Relaxed structures: CdMgSe2

In CdMgSe2, every Cd atom was replaced by Cu, Ge or Hg. Each began in the structure of CdMgSe2, and the atoms and the lattice relaxed within its symmetry.

CdMgSe2 (Cmc21), unstable to distortion according to a learned potential, relaxed in PBEsol (VASP):
{"group": "Cmc2_1", "cell": {"a": 3.938, "b": 15.984, "c": 6.435}, "sites": [["Cd", "4a", 0, 0.0461, 0.4836], ["Mg", "4a", 0, 0.3145, 0.5249], ["Se", "4a", 0, 0.188, 0.2767], ["Se", "4a", 0, 0.4448, 0.291]]}

CdMgSe2 (Cmc21), unstable to distortion according to a learned potential, relaxed in r2SCAN (VASP):
{"group": "Cmc2_1", "cell": {"a": 3.963, "b": 16.052, "c": 6.463}, "sites": [["Cd", "4a", 0, 0.0466, 0.0142], ["Mg", "4a", 0, 0.3131, 0.9761], ["Se", "4a", 0, 0.1882, 0.227], ["Se", "4a", 0, 0.4433, 0.2066]]}

CuMgSe2 (Cmc21), unstable to distortion according to a learned potential, relaxed in r2SCAN (VASP):
{"group": "Cmc2_1", "cell": {"a": 3.859, "b": 15.83, "c": 5.713}, "sites": [["Cu", "4a", 0, 0.0369, 0.0206], ["Mg", "4a", 0, 0.3172, 0.9806], ["Se", "4a", 0, 0.1774, 0.1979], ["Se", "4a", 0, 0.4604, 0.2248]]}

GeMgSe2 (Cmc21), relaxed in r2SCAN (VASP) (doubtful: it relaxed to a cell whose proportions differ from the given one's by over 8%):
{"group": "Cmc2_1", "cell": {"a": 3.905, "b": 14.191, "c": 7.319}, "sites": [["Ge", "4a", 0, 0.0744, 0.0178], ["Mg", "4a", 0, 0.3259, 0.9808], ["Se", "4a", 0, 0.2093, 0.2651], ["Se", "4a", 0, 0.4819, 0.1602]]}

HgMgSe2 (Cmc21), unstable to distortion according to a learned potential, relaxed in PBEsol (VASP):
{"group": "Cmc2_1", "cell": {"a": 4.16, "b": 16.237, "c": 6.33}, "sites": [["Hg", "4a", 0, 0.0947, 0.9476], ["Mg", "4a", 0, 0.3251, 0.9905], ["Se", "4a", 0, 0.1995, 0.2565], ["Se", "4a", 0, 0.4518, 0.2293]]}

HgMgSe2 (Cmc21), unstable to distortion according to a learned potential, relaxed in r2SCAN (VASP):
{"group": "Cmc2_1", "cell": {"a": 4.205, "b": 17.11, "c": 6.255}, "sites": [["Hg", "4a", 0, 0.0988, 0.9437], ["Mg", "4a", 0, 0.319, 0.996], ["Se", "4a", 0, 0.1991, 0.2602], ["Se", "4a", 0, 0.4424, 0.2239]]}

HgMgSe2 (Cmc21), held on the lattice of CdMgSe2, relaxed in PBEsol (VASP):
{"group": "Cmc2_1", "cell": {"a": 3.941, "b": 15.981, "c": 6.432}, "sites": [["Hg", "4a", 0, 0.0922, 0.9613], ["Mg", "4a", 0, 0.3303, 0.9891], ["Se", "4a", 0, 0.2029, 0.2501], ["Se", "4a", 0, 0.4578, 0.2234]]}

HgMgSe2 (Cmc21), held on the lattice of CdMgSe2, relaxed in r2SCAN (VASP):
{"group": "Cmc2_1", "cell": {"a": 3.965, "b": 16.05, "c": 6.462}, "sites": [["Hg", "4a", 0, 0.0917, 0.9599], ["Mg", "4a", 0, 0.326, 0.9921], ["Se", "4a", 0, 0.201, 0.253], ["Se", "4a", 0, 0.4538, 0.219]]}
